Relaxed structures: InGaAl2O6

In InGaAl2O6, one In atom in 4 was replaced by Mg or Cd. All runs used one cell of 40 atoms, in which the atoms and the lattice relaxed.

Mg substituting for In in InGaAl2O6 (R3), 1 in 4, relaxed in PBE (VASP):
{"group": "R3", "cell": {"a": 10.071, "c": 13.675}, "sites": [["Al", "3a", 0, 0, 0.3492], ["Al", "3a", 0, 0, 0.6575], ["Al", "9b", 0.0046, 0.5045, 0.6505], ["Al", "9b", 0.1667, 0.3344, 0.6801], ["Ga", "3a", 0, 0, 0.1392], ["Ga", "9b", 0.1709, 0.8278, 0.4736], ["In", "9b", 0.1677, 0.3355, 0.1978], ["Mg", "3a", 0, 0, 0.8623], ["O", "9b", 0.0029, 0.6574, 0.7429], ["O", "9b", 0.0066, 0.1583, 0.745], ["O", "9b", 0.0102, 0.1784, 0.0773], ["O", "9b", 0.0298, 0.3538, 0.5883], ["O", "9b", 0.0309, 0.8543, 0.5894], ["O", "9b", 0.1538, 0.6795, 0.5863], ["O", "9b", 0.1569, 0.136, 0.2549], ["O", "9b", 0.1659, 0.4912, 0.0779]]}

Cd substituting for In in InGaAl2O6 (R3), 1 in 4, spin-polarized, relaxed in PBE (VASP):
{"group": "R3", "cell": {"a": 10.121, "c": 13.761}, "sites": [["Al", "3a", 0, 0, 0.3476], ["Al", "3a", 0, 0, 0.6557], ["Al", "9b", 0.1664, 0.833, 0.6807], ["Al", "9b", 0.1671, 0.3344, 0.9864], ["Cd", "3a", 0, 0, 0.8691], ["Ga", "3a", 0, 0, 0.1389], ["Ga", "9b", 0.1671, 0.3354, 0.4729], ["In", "9b", 0.1667, 0.8324, 0.1988], ["O", "9b", 0.0013, 0.1596, 0.7408], ["O", "9b", 0.0014, 0.6574, 0.7448], ["O", "9b", 0.0099, 0.178, 0.0763], ["O", "9b", 0.0311, 0.8555, 0.588], ["O", "9b", 0.0316, 0.3551, 0.5871], ["O", "9b", 0.1387, 0.6781, 0.5888], ["O", "9b", 0.1552, 0.1352, 0.2547], ["O", "9b", 0.1684, 0.4903, 0.0768]]}
